Relaxed structures: HfNb5N6

In HfNb5N6, every Nb atom was replaced by V, Ta or W. Each began in the structure of HfNb5N6, and the atoms and the lattice relaxed within its symmetry.

HfNb5N6 (P-6m2), relaxed in r2SCAN (VASP):
{"group": "P-6m2", "cell": {"a": 3.01, "c": 16.82}, "sites": [["Hf", "1b", 0, 0, 0.5], ["N", "2i", "2/3", "1/3", 0.0836], ["N", "2i", "2/3", "1/3", 0.2505], ["N", "2i", "2/3", "1/3", 0.4158], ["Nb", "1c", "1/3", "2/3", 0], ["Nb", "2g", 0, 0, 0.167], ["Nb", "2h", "1/3", "2/3", 0.3343]]}

HfNb5N6 (P-6m2), relaxed in PBE (CP2K):
{"group": "P-6m2", "cell": {"a": 3.014, "c": 16.698}, "sites": [["Hf", "1b", 0, 0, 0.5], ["N", "2i", "2/3", "1/3", 0.0834], ["N", "2i", "2/3", "1/3", 0.2499], ["N", "2i", "2/3", "1/3", 0.415], ["Nb", "1c", "1/3", "2/3", 0], ["Nb", "2g", 0, 0, 0.1667], ["Nb", "2h", "1/3", "2/3", 0.3336]]}

HfV5N6 (P-6m2), relaxed in r2SCAN (VASP):
{"group": "P-6m2", "cell": {"a": 2.829, "c": 15.649}, "sites": [["Hf", "1b", 0, 0, 0.5], ["N", "2i", "2/3", "1/3", 0.0817], ["N", "2i", "2/3", "1/3", 0.245], ["N", "2i", "2/3", "1/3", 0.4063], ["V", "1c", "1/3", "2/3", 0], ["V", "2g", 0, 0, 0.1633], ["V", "2h", "1/3", "2/3", 0.3275]]}

HfV5N6 (P-6m2), relaxed in PBE (CP2K):
{"group": "P-6m2", "cell": {"a": 2.846, "c": 15.637}, "sites": [["Hf", "1b", 0, 0, 0.5], ["N", "2i", "2/3", "1/3", 0.0817], ["N", "2i", "2/3", "1/3", 0.2451], ["N", "2i", "2/3", "1/3", 0.4068], ["V", "1c", "1/3", "2/3", 0], ["V", "2g", 0, 0, 0.1633], ["V", "2h", "1/3", "2/3", 0.3277]]}

HfTa5N6 (P-6m2), relaxed in PBEsol (VASP):
{"group": "P-6m2", "cell": {"a": 2.966, "c": 16.666}, "sites": [["Hf", "1b", 0, 0, 0.5], ["N", "2i", "2/3", "1/3", 0.0834], ["N", "2i", "2/3", "1/3", 0.2498], ["N", "2i", "2/3", "1/3", 0.4137], ["Ta", "1c", "1/3", "2/3", 0], ["Ta", "2g", 0, 0, 0.1668], ["Ta", "2h", "1/3", "2/3", 0.3339]]}

HfTa5N6 (P-6m2), relaxed in PBE (CP2K):
{"group": "P-6m2", "cell": {"a": 2.982, "c": 16.755}, "sites": [["Hf", "1b", 0, 0, 0.5], ["N", "2i", "2/3", "1/3", 0.0834], ["N", "2i", "2/3", "1/3", 0.2497], ["N", "2i", "2/3", "1/3", 0.4133], ["Ta", "1c", "1/3", "2/3", 0], ["Ta", "2g", 0, 0, 0.1668], ["Ta", "2h", "1/3", "2/3", 0.3337]]}

HfW5N6 (P-6m2), relaxed in r2SCAN (VASP):
{"group": "P-6m2", "cell": {"a": 2.902, "c": 17.042}, "sites": [["Hf", "1b", 0, 0, 0.5], ["N", "2i", "2/3", "1/3", 0.0834], ["N", "2i", "2/3", "1/3", 0.2479], ["N", "2i", "2/3", "1/3", 0.4071], ["W", "1c", "1/3", "2/3", 0], ["W", "2g", 0, 0, 0.1643], ["W", "2h", "1/3", "2/3", 0.3322]]}

HfW5N6 (P-6m2), relaxed in PBE (CP2K):
{"group": "P-6m2", "cell": {"a": 2.924, "c": 16.893}, "sites": [["Hf", "1b", 0, 0, 0.5], ["N", "2i", "2/3", "1/3", 0.0832], ["N", "2i", "2/3", "1/3", 0.2476], ["N", "2i", "2/3", "1/3", 0.4072], ["W", "1c", "1/3", "2/3", 0], ["W", "2g", 0, 0, 0.1629], ["W", "2h", "1/3", "2/3", 0.3325]]}

HfV5N6 (P-6m2), held on the lattice of HfNb5N6, relaxed in PBEsol (VASP):
{"group": "P-6m2", "cell": {"a": 2.978, "c": 16.496}, "sites": [["Hf", "1b", 0, 0, 0.5], ["N", "2i", "2/3", "1/3", 0.0818], ["N", "2i", "2/3", "1/3", 0.2452], ["N", "2i", "2/3", "1/3", 0.4068], ["V", "1c", "1/3", "2/3", 0], ["V", "2g", 0, 0, 0.1635], ["V", "2h", "1/3", "2/3", 0.3283]]}

HfV5N6 (P-6m2), held on the lattice of HfNb5N6, relaxed in r2SCAN (VASP):
{"group": "P-6m2", "cell": {"a": 3.01, "c": 16.82}, "sites": [["Hf", "1b", 0, 0, 0.5], ["N", "2i", "2/3", "1/3", 0.0821], ["N", "2i", "2/3", "1/3", 0.2464], ["N", "2i", "2/3", "1/3", 0.4083], ["V", "1c", "1/3", "2/3", 0], ["V", "2g", 0, 0, 0.1641], ["V", "2h", "1/3", "2/3", 0.3291]]}

HfV5N6 (P-6m2), held on the lattice of HfNb5N6, relaxed in PBE (CP2K):
{"group": "P-6m2", "cell": {"a": 3.014, "c": 16.698}, "sites": [["Hf", "1b", 0, 0, 0.5], ["N", "2i", "2/3", "1/3", 0.082], ["N", "2i", "2/3", "1/3", 0.246], ["N", "2i", "2/3", "1/3", 0.4084], ["V", "1c", "1/3", "2/3", 0], ["V", "2g", 0, 0, 0.164], ["V", "2h", "1/3", "2/3", 0.329]]}
